Relaxed structures: CdHgZnS3

Films of CdHgZnS3 with (11-20) faces were cut to different thicknesses. Each has the bulk's composition, and bare surfaces. Indices refer to the conventional cell of the ordered crystal (P3m1). The in-plane lattice was held at the bulk's, and all atoms relaxed.

The (11-20) surface of CdHgZnS3 (P3m1), 4.1 Å film, relaxed in PBE (VASP):
12
Lattice="10.0903 0 0 0 7.0812 0 0 0 15.0441" pbc="T T F"
S 4.344 6.074 6.241
S 7.833 3.65 6.258
S 0.821 1.404 6.556
Hg 6.677 5.736 7.115
Cd 3.204 0.988 7.221
Zn 9.916 3.391 7.17
Cd 3.204 4.529 7.823
Hg 6.677 2.196 7.93
Zn 9.916 6.931 7.874
S 0.821 4.944 8.488
S 7.833 0.11 8.786
S 4.344 2.533 8.803

The (11-20) surface of CdHgZnS3 (P3m1), 6.1 Å film, relaxed in PBE (VASP):
18
Lattice="10.0903 0 0 0 7.0812 0 0 0 17.0882" pbc="T T F"
S 7.821 3.523 6.274
S 4.157 5.93 6.29
S 0.724 1.298 6.557
Hg 6.569 5.619 6.752
Cd 3.183 1.067 6.856
Zn 9.978 3.385 7.008
S 7.759 0.019 8.544
Zn 0.026 0.181 8.544
S 4.388 2.522 8.544
Hg 7.055 2.491 8.544
S 0.792 4.897 8.544
Cd 3.406 4.897 8.544
Zn 9.978 3.385 10.08
Cd 3.183 1.067 10.232
Hg 6.569 5.619 10.337
S 0.724 1.298 10.531
S 7.821 3.523 10.814
S 4.157 5.93 10.799

The (11-20) surface of CdHgZnS3 (P3m1), 8.2 Å film, relaxed in PBE (VASP):
24
Lattice="10.0903 0 0 0 7.0812 0 0 0 19.1324" pbc="T T F"
S 7.855 3.607 6.195
S 4.206 5.927 6.221
S 0.694 1.29 6.598
Hg 6.596 5.676 6.891
Cd 3.132 0.967 6.971
Zn 9.936 3.364 7.133
Hg 6.872 2.36 8.156
Cd 3.366 4.809 8.347
Zn 0.003 0.092 8.475
S 4.308 2.447 8.615
S 0.779 4.851 8.633
S 7.749 0.017 8.653
S 0.779 1.311 10.5
S 7.749 3.558 10.479
S 4.308 5.988 10.517
Zn 0.003 3.632 10.657
Cd 3.366 1.268 10.786
Hg 6.872 5.9 10.976
Zn 9.936 6.904 11.999
Hg 6.596 2.135 12.241
Cd 3.132 4.507 12.161
S 0.694 4.831 12.535
S 7.855 0.066 12.937
S 4.206 2.387 12.911
